Relaxed structures: CaAg4Bi

In CaAg4Bi, a fraction x of the Bi atoms was replaced by Sb. Every composition used one cell of 24 atoms with 4 of these sites, and the atoms and the lattice relaxed.

CaAg4Bi (F-43m), relaxed in r2SCAN (our DFT code):
{"group": "F-43m", "cell": {"a": 8.017}, "sites": [["Ag", "16e", 0.1257, 0.1257, 0.3743], ["Bi", "4d", 0.25, 0.25, 0.75], ["Ca", "4a", 0, 0, 0]]}

CaAg4Bi (F-43m), relaxed in PBEsol (our DFT code):
{"group": "F-43m", "cell": {"a": 7.923}, "sites": [["Ag", "16e", 0.1255, 0.1255, 0.3745], ["Bi", "4d", 0.25, 0.25, 0.75], ["Ca", "4a", 0, 0, 0]]}

CaAg4Bi (F-43m), relaxed in OFR2 (VASP):
{"group": "F-43m", "cell": {"a": 7.937}, "sites": [["Ag", "16e", 0.1256, 0.1256, 0.3744], ["Bi", "4d", 0.25, 0.25, 0.75], ["Ca", "4a", 0, 0, 0]]}

CaAg4Bi (F-43m), relaxed in HSE06 (our DFT code):
{"group": "F-43m", "cell": {"a": 8.07}, "sites": [["Ag", "16e", 0.1257, 0.1257, 0.3743], ["Bi", "4d", 0.25, 0.25, 0.75], ["Ca", "4a", 0, 0, 0]]}

Ca4Ag16Bi3Sb (P-43m), relaxed in PBEsol (our DFT code):
{"group": "P-43m", "cell": {"a": 7.908}, "sites": [["Ag", "4e", 0.1246, 0.1246, 0.1246], ["Ag", "12i", 0.1248, 0.3756, 0.3756], ["Bi", "3d", 0, 0, 0.5], ["Ca", "4e", 0.2523, 0.2523, 0.7477], ["Sb", "1b", 0.5, 0.5, 0.5]]}

Ca4Ag16Bi3Sb (P-43m), relaxed in OFR2 (VASP):
{"group": "P-43m", "cell": {"a": 7.923}, "sites": [["Ag", "4e", 0.1245, 0.1245, 0.1245], ["Ag", "12i", 0.1243, 0.3755, 0.3755], ["Bi", "3d", 0, 0, 0.5], ["Ca", "4e", 0.2524, 0.2524, 0.7476], ["Sb", "1b", 0.5, 0.5, 0.5]]}

Ca4Ag16Bi3Sb (P-43m), relaxed in HSE06 (our DFT code):
{"group": "P-43m", "cell": {"a": 8.054}, "sites": [["Ag", "4e", 0.1244, 0.1244, 0.1244], ["Ag", "12i", 0.1242, 0.3756, 0.3756], ["Bi", "3d", 0, 0, 0.5], ["Ca", "4e", 0.2524, 0.2524, 0.7476], ["Sb", "1b", 0.5, 0.5, 0.5]]}

Ca2Ag8BiSb (P-4m2), relaxed in PBEsol (our DFT code):
{"group": "P-4m2", "cell": {"a": 5.58, "c": 7.895}, "sites": [["Ag", "4j", 0, 0.2489, 0.8751], ["Ag", "4k", 0.2507, 0.5, 0.6243], ["Bi", "1b", 0.5, 0.5, 0], ["Ca", "2g", 0, 0.5, 0.2544], ["Sb", "1d", 0, 0, 0.5]]}

Ca2Ag8BiSb (P-4m2), relaxed in OFR2 (VASP):
{"group": "P-4m2", "cell": {"a": 5.591, "c": 7.911}, "sites": [["Ag", "4j", 0, 0.249, 0.8755], ["Ag", "4k", 0.2512, 0.5, 0.6246], ["Bi", "1b", 0.5, 0.5, 0], ["Ca", "2g", 0, 0.5, 0.2547], ["Sb", "1d", 0, 0, 0.5]]}

Ca2Ag8BiSb (P-4m2), relaxed in HSE06 (our DFT code):
{"group": "P-4m2", "cell": {"a": 5.682, "c": 8.042}, "sites": [["Ag", "4j", 0, 0.2489, 0.8756], ["Ag", "4k", 0.2513, 0.5, 0.6245], ["Bi", "1b", 0.5, 0.5, 0], ["Ca", "2g", 0, 0.5, 0.2547], ["Sb", "1d", 0, 0, 0.5]]}

Ca4Ag16BiSb3 (P-43m), relaxed in PBEsol (our DFT code):
{"group": "P-43m", "cell": {"a": 7.88}, "sites": [["Ag", "4e", 0.1245, 0.1245, 0.1245], ["Ag", "12i", 0.1243, 0.3752, 0.3752], ["Bi", "1b", 0.5, 0.5, 0.5], ["Ca", "4e", 0.2478, 0.2478, 0.7522], ["Sb", "3d", 0, 0, 0.5]]}

Ca4Ag16BiSb3 (P-43m), relaxed in OFR2 (VASP):
{"group": "P-43m", "cell": {"a": 7.894}, "sites": [["Ag", "4e", 0.1245, 0.1245, 0.1245], ["Ag", "12i", 0.1245, 0.3755, 0.3755], ["Bi", "1b", 0.5, 0.5, 0.5], ["Ca", "4e", 0.2476, 0.2476, 0.7524], ["Sb", "3d", 0, 0, 0.5]]}

Ca4Ag16BiSb3 (P-43m), relaxed in HSE06 (our DFT code):
{"group": "P-43m", "cell": {"a": 8.023}, "sites": [["Ag", "4e", 0.1244, 0.1244, 0.1244], ["Ag", "12i", 0.1245, 0.3755, 0.3755], ["Bi", "1b", 0.5, 0.5, 0.5], ["Ca", "4e", 0.2475, 0.2475, 0.7525], ["Sb", "3d", 0, 0, 0.5]]}

CaAg4Sb (F-43m), relaxed in r2SCAN (our DFT code):
{"group": "F-43m", "cell": {"a": 7.959}, "sites": [["Ag", "16e", 0.1255, 0.1255, 0.3745], ["Ca", "4a", 0, 0, 0], ["Sb", "4d", 0.25, 0.25, 0.75]]}

CaAg4Sb (F-43m), relaxed in PBEsol (our DFT code):
{"group": "F-43m", "cell": {"a": 7.865}, "sites": [["Ag", "16e", 0.1253, 0.1253, 0.3747], ["Ca", "4a", 0, 0, 0], ["Sb", "4d", 0.25, 0.25, 0.75]]}

CaAg4Sb (F-43m), relaxed in OFR2 (VASP):
{"group": "F-43m", "cell": {"a": 7.88}, "sites": [["Ag", "16e", 0.1254, 0.1254, 0.3746], ["Ca", "4a", 0, 0, 0], ["Sb", "4d", 0.25, 0.25, 0.75]]}

CaAg4Sb (F-43m), relaxed in HSE06 (our DFT code):
{"group": "F-43m", "cell": {"a": 8.008}, "sites": [["Ag", "16e", 0.1255, 0.1255, 0.3745], ["Ca", "4a", 0, 0, 0], ["Sb", "4d", 0.25, 0.25, 0.75]]}
